Relaxed structures: FeB

In FeB, the spins of the Fe atoms were started parallel, alternating in sign from one plane of Fe to the next, or absent. The atoms, the lattice and the sizes of the moments relaxed in each state.

FeB (Pnma), spins ferromagnetic, relaxed in PBE (GPAW):
{"group": "Pnma", "cell": {"a": 5.439, "b": 2.949, "c": 4.004}, "sites": [["B", "4c", 0.0343, 0.25, 0.8817], ["Fe", "4c", 0.1779, 0.25, 0.3803]]}

FeB (Pnma), spins alternating (010) planes, relaxed in PBE (GPAW):
{"group": "Pnma", "cell": {"a": 5.417, "b": 2.96, "c": 4.006}, "sites": [["B", "4c", 0.0371, 0.75, 0.8804], ["Fe", "4c", 0.1787, 0.75, 0.376]]}

FeB (Pnma), no spin, relaxed in PBE (GPAW):
{"group": "Pnma", "cell": {"a": 5.218, "b": 3.101, "c": 3.908}, "sites": [["B", "4c", 0.0389, 0.25, 0.8803], ["Fe", "4c", 0.1828, 0.25, 0.3807]]}
